Relaxed structures: Ti5In

Films of Ti5In were cut with (010) or (100) faces. Each has the bulk's composition, and bare surfaces. The in-plane lattice was held at the bulk's, and all atoms relaxed.

The (010) surface of Ti5In (Cmmm), 12.5 Å film, relaxed in r2SCAN:
12
Lattice="4.1058 0 0 0 4.1523 0 0 0 23.5337" pbc="T T F"
Ti 0 0 6.609
Ti 2.053 2.076 6.61
Ti 0 2.076 8.534
In 2.053 0 8.652
Ti 0 0 10.797
Ti 2.053 2.076 10.787
Ti 2.053 0 12.747
Ti 0 2.076 12.736
In 2.053 2.076 14.881
Ti 0 0 15
Ti 2.053 0 16.923
Ti 0 2.076 16.925

The (010) surface of Ti5In (Cmmm), 12.5 Å film, relaxed in PBEsol:
12
Lattice="4.0531 0 0 0 4.0898 0 0 0 23.5337" pbc="T T F"
Ti 0 0 6.636
Ti 2.027 2.045 6.637
Ti 0 2.045 8.559
In 2.027 0 8.672
Ti 0 0 10.794
Ti 2.027 2.045 10.787
Ti 2.027 0 12.746
Ti 0 2.045 12.739
In 2.027 2.045 14.862
Ti 0 0 14.974
Ti 2.027 0 16.897
Ti 0 2.045 16.898

The (100) surface of Ti5In (Cmmm), 8.2 Å film, relaxed in r2SCAN:
24
Lattice="12.547 0 0 0 4.1058 0 0 0 19.1347" pbc="T T F"
In 0 2.053 6.233
Ti 2.058 0 6.546
Ti 10.488 0 6.546
Ti 6.273 0 6.62
Ti 4.199 2.053 6.644
Ti 8.348 2.053 6.644
Ti 0 0 8.355
Ti 2.11 2.053 8.413
Ti 10.437 2.053 8.413
Ti 4.107 0 8.49
Ti 8.44 0 8.49
In 6.273 2.053 8.641
In 0 2.053 10.493
Ti 2.167 0 10.644
Ti 10.38 0 10.644
Ti 4.164 2.053 10.721
Ti 8.383 2.053 10.721
Ti 6.273 0 10.78
Ti 0 0 12.514
Ti 2.074 2.053 12.491
Ti 10.472 2.053 12.491
Ti 4.215 0 12.589
Ti 8.332 0 12.589
In 6.273 2.053 12.901

The (100) surface of Ti5In (Cmmm), 8.2 Å film, relaxed in PBEsol:
24
Lattice="12.4946 0 0 0 4.0531 0 0 0 19.1347" pbc="T T F"
In 0 2.027 6.24
Ti 2.066 0 6.575
Ti 10.428 0 6.575
Ti 6.247 0 6.666
Ti 4.183 2.027 6.686
Ti 8.312 2.027 6.686
Ti 0 0 8.343
Ti 2.106 2.027 8.414
Ti 10.388 2.027 8.414
Ti 4.097 0 8.522
Ti 8.397 0 8.522
In 6.247 2.027 8.674
In 0 2.027 10.46
Ti 2.15 0 10.613
Ti 10.344 0 10.613
Ti 4.141 2.027 10.721
Ti 8.353 2.027 10.721
Ti 6.247 0 10.792
Ti 2.064 2.027 12.449
Ti 10.43 2.027 12.449
Ti 0 0 12.469
Ti 4.181 0 12.56
Ti 8.314 0 12.56
In 6.247 2.027 12.894
